Relaxed structures: C

In a sheet of pure C, one C atom in 32 was replaced by N, Si or P. All runs used one cell of 32 atoms, in which the atoms and the in-plane lattice relaxed.

Si substituting for C in a sheet of C, 1 in 32, relaxed in PBEsol (VASP):
32
Lattice="9.922 0 0 -4.961 8.5927 0 0 0 13" pbc="T T F"
Si 9.909 0.005 5.482
C -0.013 1.612 6.186
C -3.583 7.794 6.186
C 3.556 7.794 6.186
C -1.269 2.206 6.432
C 1.242 2.206 6.432
C -3.696 6.41 6.432
C 3.669 6.41 6.432
C -2.441 8.584 6.432
C 2.414 8.584 6.432
C 2.475 1.442 6.459
C 7.42 1.442 6.459
C 4.948 5.724 6.459
C 4.948 1.437 6.621
C 3.706 2.152 6.589
C 6.189 2.152 6.589
C -1.262 3.606 6.648
C 1.235 3.606 6.648
C 3.707 3.585 6.621
C 6.188 3.585 6.621
C 4.948 4.303 6.589
C -2.48 5.716 6.648
C 2.453 5.716 6.648
C -1.232 7.878 6.648
C 1.205 7.878 6.648
C 4.948 0.009 6.678
C -0.013 4.309 6.688
C 2.471 4.299 6.678
C 7.425 4.299 6.678
C -0.013 5.733 6.724
C -1.247 6.446 6.688
C 1.22 6.446 6.688

P substituting for C in a sheet of C, 1 in 32, spin-polarized, relaxed in PBEsol (VASP):
32
Lattice="9.8951 0 0 -4.9476 8.5694 0 0 0 13" pbc="T T F"
C -0.006 4.288 6.323
C -0.006 5.711 6.292
C -1.238 6.422 6.323
C 1.226 6.422 6.323
C 4.942 0.002 6.352
C 4.942 1.424 6.418
C -1.247 3.583 6.364
C 1.235 3.583 6.364
C 3.703 3.57 6.418
C 6.18 3.57 6.418
C 2.471 4.281 6.352
C 7.412 4.281 6.352
C -2.469 5.7 6.364
C 2.457 5.7 6.364
C -1.228 7.849 6.364
C 1.216 7.849 6.364
C 3.702 2.139 6.45
C 6.181 2.139 6.45
C 4.942 4.286 6.45
C 2.476 1.431 6.556
C 7.407 1.431 6.556
C -1.25 2.176 6.554
C 1.239 2.176 6.554
C 4.942 5.701 6.556
C -3.689 6.4 6.554
C 3.677 6.4 6.554
C -2.445 8.556 6.554
C 2.433 8.556 6.554
C -0.006 1.558 6.756
C -3.603 7.788 6.756
C 3.591 7.788 6.756
P 4.942 8.567 7.552
